Relaxed structures: CdCN2

In CdCN2, every Cd atom was replaced by Mg or Ca. Each began in the structure of CdCN2, and the atoms and the lattice relaxed within its symmetry.

CdCN2 (R-3m), relaxed in BLYP (Quantum ESPRESSO):
{"group": "R-3m", "cell": {"a": 3.673, "c": 14.711}, "sites": [["C", "3b", 0, 0, 0.5], ["Cd", "3a", 0, 0, 0], ["N", "6c", 0, 0, 0.4158]]}

CdCN2 (R-3m), relaxed in LDA (CP2K):
{"group": "R-3m", "cell": {"a": 3.487, "c": 14.488}, "sites": [["C", "3b", 0, 0, 0.5], ["Cd", "3a", 0, 0, 0], ["N", "6c", 0, 0, 0.4151]]}

MgCN2 (R-3m), relaxed in PBEsol (VASP):
{"group": "R-3m", "cell": {"a": 3.255, "c": 14.153}, "sites": [["C", "3b", 0, 0, 0.5], ["Mg", "3a", 0, 0, 0], ["N", "6c", 0, 0, 0.413]]}

CaCN2 (R-3m), relaxed in PBEsol (VASP):
{"group": "R-3m", "cell": {"a": 3.663, "c": 14.781}, "sites": [["C", "3b", 0, 0, 0.5], ["Ca", "3a", 0, 0, 0], ["N", "6c", 0, 0, 0.4165]]}

CaCN2 (R-3m), relaxed in BLYP (Quantum ESPRESSO):
{"group": "R-3m", "cell": {"a": 3.757, "c": 14.956}, "sites": [["C", "3b", 0, 0, 0.5], ["Ca", "3a", 0, 0, 0], ["N", "6c", 0, 0, 0.4172]]}

CaCN2 (R-3m), relaxed in LDA (CP2K):
{"group": "R-3m", "cell": {"a": 3.608, "c": 14.736}, "sites": [["C", "3b", 0, 0, 0.5], ["Ca", "3a", 0, 0, 0], ["N", "6c", 0, 0, 0.4166]]}

CaCN2 (R-3m), held on the lattice of CdCN2, relaxed in PBEsol (VASP):
{"group": "R-3m", "cell": {"a": 3.535, "c": 14.533}, "sites": [["C", "3b", 0, 0, 0.5], ["Ca", "3a", 0, 0, 0], ["N", "6c", 0, 0, 0.4156]]}

CaCN2 (R-3m), held on the lattice of CdCN2, relaxed in r2SCAN (VASP):
{"group": "R-3m", "cell": {"a": 3.556, "c": 14.583}, "sites": [["C", "3b", 0, 0, 0.5], ["Ca", "3a", 0, 0, 0], ["N", "6c", 0, 0, 0.4162]]}

CaCN2 (R-3m), held on the lattice of CdCN2, relaxed in LDA (CP2K):
{"group": "R-3m", "cell": {"a": 3.488, "c": 14.488}, "sites": [["C", "3b", 0, 0, 0.5], ["Ca", "3a", 0, 0, 0], ["N", "6c", 0, 0, 0.4157]]}
